Relaxed structures: ZrSiS4

Hydrostatic pressure was applied to ZrSiS4. The atoms and the lattice relaxed at each pressure.

ZrSiS4 (I41/amd), unstable to distortion according to a learned potential, relaxed in MS-B86bl (VASP):
{"group": "I4_1/amd", "origin": 2, "cell": {"a": 8.386, "c": 7.37}, "sites": [["S", "16h", 0, 0.0698, 0.6725], ["Si", "4a", 0, 0.25, 0.875], ["Zr", "4b", 0, 0.25, 0.375]]}

ZrSiS4 (I41/amd), at 1 GPa, relaxed in HSE06 (VASP):
{"group": "I4_1/amd", "origin": 2, "cell": {"a": 8.262, "c": 7.315}, "sites": [["S", "16h", 0, 0.0685, 0.6729], ["Si", "4a", 0, 0.25, 0.875], ["Zr", "4b", 0, 0.25, 0.375]]}

ZrSiS4 (I41/amd), at 1 GPa, relaxed in PBEsol (Quantum ESPRESSO):
{"group": "I4_1/amd", "origin": 2, "cell": {"a": 8.2, "c": 7.328}, "sites": [["S", "16h", 0, 0.0671, 0.6713], ["Si", "4a", 0, 0.25, 0.875], ["Zr", "4b", 0, 0.25, 0.375]]}

ZrSiS4 (I41/amd), at 1 GPa, relaxed in r2SCAN (VASP):
{"group": "I4_1/amd", "origin": 2, "cell": {"a": 8.28, "c": 7.347}, "sites": [["S", "16h", 0, 0.068, 0.6744], ["Si", "4a", 0, 0.25, 0.875], ["Zr", "4b", 0, 0.25, 0.375]]}

ZrSiS4 (I41/amd), at 1 GPa, relaxed in MS-B86bl (VASP):
{"group": "I4_1/amd", "origin": 2, "cell": {"a": 8.338, "c": 7.36}, "sites": [["S", "16h", 0, 0.0692, 0.6726], ["Si", "4a", 0, 0.25, 0.875], ["Zr", "4b", 0, 0.25, 0.375]]}

ZrSiS4 (I41/amd), at 2 GPa, relaxed in HSE06 (VASP):
{"group": "I4_1/amd", "origin": 2, "cell": {"a": 8.223, "c": 7.304}, "sites": [["S", "16h", 0, 0.0681, 0.673], ["Si", "4a", 0, 0.25, 0.875], ["Zr", "4b", 0, 0.25, 0.375]]}

ZrSiS4 (I41/amd), at 2 GPa, relaxed in PBEsol (Quantum ESPRESSO):
{"group": "I4_1/amd", "origin": 2, "cell": {"a": 8.163, "c": 7.315}, "sites": [["S", "16h", 0, 0.0667, 0.6714], ["Si", "4a", 0, 0.25, 0.875], ["Zr", "4b", 0, 0.25, 0.375]]}

ZrSiS4 (I41/amd), at 2 GPa, relaxed in r2SCAN (VASP):
{"group": "I4_1/amd", "origin": 2, "cell": {"a": 8.242, "c": 7.335}, "sites": [["S", "16h", 0, 0.0676, 0.6745], ["Si", "4a", 0, 0.25, 0.875], ["Zr", "4b", 0, 0.25, 0.375]]}

ZrSiS4 (I41/amd), at 2 GPa, relaxed in MS-B86bl (VASP):
{"group": "I4_1/amd", "origin": 2, "cell": {"a": 8.294, "c": 7.349}, "sites": [["S", "16h", 0, 0.0688, 0.6727], ["Si", "4a", 0, 0.25, 0.875], ["Zr", "4b", 0, 0.25, 0.375]]}

ZrSiS4 (I41/amd), at 4 GPa, relaxed in HSE06 (VASP):
{"group": "I4_1/amd", "origin": 2, "cell": {"a": 8.154, "c": 7.282}, "sites": [["S", "16h", 0, 0.0675, 0.6732], ["Si", "4a", 0, 0.25, 0.875], ["Zr", "4b", 0, 0.25, 0.375]]}

ZrSiS4 (I41/amd), at 4 GPa, relaxed in PBEsol (Quantum ESPRESSO):
{"group": "I4_1/amd", "origin": 2, "cell": {"a": 8.099, "c": 7.288}, "sites": [["S", "16h", 0, 0.0662, 0.6715], ["Si", "4a", 0, 0.25, 0.875], ["Zr", "4b", 0, 0.25, 0.375]]}

ZrSiS4 (I41/amd), at 4 GPa, relaxed in r2SCAN (VASP):
{"group": "I4_1/amd", "origin": 2, "cell": {"a": 8.173, "c": 7.311}, "sites": [["S", "16h", 0, 0.067, 0.6747], ["Si", "4a", 0, 0.25, 0.875], ["Zr", "4b", 0, 0.25, 0.375]]}

ZrSiS4 (I41/amd), at 4 GPa, relaxed in MS-B86bl (VASP):
{"group": "I4_1/amd", "origin": 2, "cell": {"a": 8.217, "c": 7.326}, "sites": [["S", "16h", 0, 0.068, 0.6729], ["Si", "4a", 0, 0.25, 0.875], ["Zr", "4b", 0, 0.25, 0.375]]}
